Computed properties of LuAu3As2 (C2/m)

This crystal was derived from LaAu3As2 (C2/m) by replacing La by Lu.

How was it computed?
PBEsol: plane-wave DFT (VASP), gave the structure

Computing times, on virtual CPUs of a shared Intel Xeon server
Method | k-points | One run
PBEsol (VASP) | 7×5×7 | 4.4 min on 6 CPUs
r2SCAN (VASP) | 7×5×7 | 4.7 min on 8 CPUs
One run is the wall time to compute the 12-atom cell from scratch, at fixed geometry with those k-points, plus any analysis of its bands, orbitals and charges, which differs between methods.

The density of states is a broadened average over interpolated bands, and can be 20% or more from the value at the Fermi level itself.

Where are the atoms?
The crystal is monoclinic (C2/m). Its primitive cell in POSCAR format:
LuAu3As2
1.0
0 4.2449 0
-2.7182 0 6.9324
7.8106 -2.1224 0.5143
As Lu Au
4 2 6
Direct
0.2279 0.682 0.4557
0.7721 0.318 0.5443
0.4824 0.7772 0.9649
0.5176 0.2228 0.0351
0.1357 0.224 0.2714
0.8643 0.776 0.7286
0.0749 0.7938 0.1499
0.9251 0.2062 0.8501
0.3127 0.0355 0.6254
0.6873 0.9645 0.3746
0.3615 0.4613 0.723
0.6385 0.5387 0.277

What does the calculation predict?
Method | Formation energy (eV/atom) | Volume per atom (Å³) | Density of states within 0.4 eV of E_F (states/eV per atom)
PBEsol | −0.331 | 19.65 | 0.23

It has no band gap in PBEsol. The machine-learned potential PET-OMAD-S has no result, as it relaxes the crystal to another structure.